Relaxed structures: Ge2SiN4

One point defect at a time was put into Ge2SiN4: Ge vacancy; Si-on-Ge antisite. The perfect cell has 28 atoms. Its lattice was held, and the atoms relaxed.

A neutral Si-on-Ge antisite in Ge2SiN4 (Fd-3m), 28-atom cell, relaxed in r2SCAN (VASP):
{"group": "P2/m", "cell": {"a": 5.7, "b": 5.7, "c": 8.061, "beta": 90.0}, "sites": [["Ge", "1a", 0, 0, 0], ["Ge", "1f", 0, 0.5, 0.5], ["Ge", "1h", 0.5, 0.5, 0.5], ["Ge", "4o", 0.2518, 0.2491, 0.7517], ["N", "2m", 0.0084, 0, 0.7543], ["N", "2m", 0.4959, 0, 0.7624], ["N", "2n", 0.0071, 0.5, 0.749], ["N", "2n", 0.4919, 0.5, 0.746], ["N", "4o", 0.2508, 0.2561, 0.5034], ["N", "4o", 0.2589, 0.2368, 0.9978], ["Si", "1d", 0.5, 0, 0], ["Si", "2m", 0.2503, 0, 0.3726], ["Si", "2n", 0.2531, 0.5, 0.124]]}

A neutral Si-on-Ge antisite in Ge2SiN4 (Fd-3m), 28-atom cell, relaxed in PBEsol (GPAW):
{"group": "P2/m", "cell": {"a": 5.718, "b": 5.718, "c": 8.087, "beta": 90.0}, "sites": [["Ge", "1a", 0, 0, 0], ["Ge", "1f", 0, 0.5, 0.5], ["Ge", "1h", 0.5, 0.5, 0.5], ["Ge", "4o", 0.2519, 0.2491, 0.7516], ["N", "2m", 0.0088, 0, 0.7544], ["N", "2m", 0.4959, 0, 0.7626], ["N", "2n", 0.0076, 0.5, 0.7488], ["N", "2n", 0.4917, 0.5, 0.7459], ["N", "4o", 0.2508, 0.2564, 0.5036], ["N", "4o", 0.2591, 0.2364, 0.9978], ["Si", "1d", 0.5, 0, 0], ["Si", "2m", 0.2504, 0, 0.3725], ["Si", "2n", 0.2529, 0.5, 0.1238]]}

A neutral Si-on-Ge antisite in Ge2SiN4 (Fd-3m), 28-atom cell, relaxed in LDA (CP2K):
{"group": "P2/m", "cell": {"a": 5.654, "b": 5.654, "c": 7.996, "beta": 90.0}, "sites": [["Ge", "1a", 0, 0, 0], ["Ge", "1f", 0, 0.5, 0.5], ["Ge", "1h", 0.5, 0.5, 0.5], ["Ge", "4o", 0.2519, 0.2492, 0.7516], ["N", "2m", 0.0099, 0, 0.7549], ["N", "2m", 0.495, 0, 0.7624], ["N", "2n", 0.0084, 0.5, 0.7483], ["N", "2n", 0.4908, 0.5, 0.7453], ["N", "4o", 0.2507, 0.2572, 0.504], ["N", "4o", 0.2586, 0.2361, 0.9974], ["Si", "1d", 0.5, 0, 0], ["Si", "2m", 0.2501, 0, 0.3727], ["Si", "2n", 0.2528, 0.5, 0.1241]]}
